Computed properties of TiCr4C5 (R-3m)

TiCr4C5 was derived from NbCr4C5 (R-3m; itself made from WTi4C5 by substitution) by replacing Nb by Ti.

PBEsol: plane-wave DFT (Quantum ESPRESSO), gave the structure
PET-OMat-S: machine-learned potential, relaxed for itself
MS2: meta-GGA DFT (VASP), at the PBEsol geometry

Computing times, on virtual CPUs of a shared server
Method | k-points | One run
PBEsol (Quantum ESPRESSO) | 12×12×12 | 5.1 min on 16 CPUs
MS2 (VASP) | 12×12×12 | not given
PET-OMat-S | n/a | under 1 s on 1 CPU
One run is the wall time to compute the 10-atom cell from scratch, at fixed geometry with those k-points, plus any analysis of its bands, orbitals and charges, which differs between methods.

The density of states is a broadened average over interpolated bands, and can be 20% or more from the value at the Fermi level itself. The formation energy's elemental references include diamond-cubic C. The spins were started parallel, and another order may lie lower.

The crystal is trigonal (R-3m). Its primitive cell in fractional coordinates:
a, b, c = 2.898, 2.898, 11.92 Å; α, β, γ = 96.98°, 90°, 60°
C 0.3987 0.2026 0.804
C 0.6013 0.7974 0.196
C 0 0 0
C 0.7971 0.4057 0.6086
C 0.2029 0.5943 0.3914
Cr 0.9014 0.1972 0.2959
Cr 0.3 0.3999 0.0999
Cr 0.7 0.6001 0.9001
Cr 0.0986 0.8028 0.7041
Ti 0.5 0 0.5

Property | Method and value
Formation energy (eV/atom) | PBEsol gives −0.129, PET-OMat-S gives −0.080
Spin moment per atom (μB) | PBEsol gives 0.43, MS2 gives 0.69
Volume per atom (Å³) | PBEsol gives 8.58, PET-OMat-S gives 8.77
Bulk modulus (GPa) | PET-OMat-S gives 267
Density of states at E_F (states/eV per atom) | PBEsol gives 0.77, MS2 gives 0.39

It has no band gap in PBEsol, and the states at the Fermi level are mainly Cr d.

At 0 K, PET-OMat-S finds no imaginary vibration in a supercell of 40 atoms.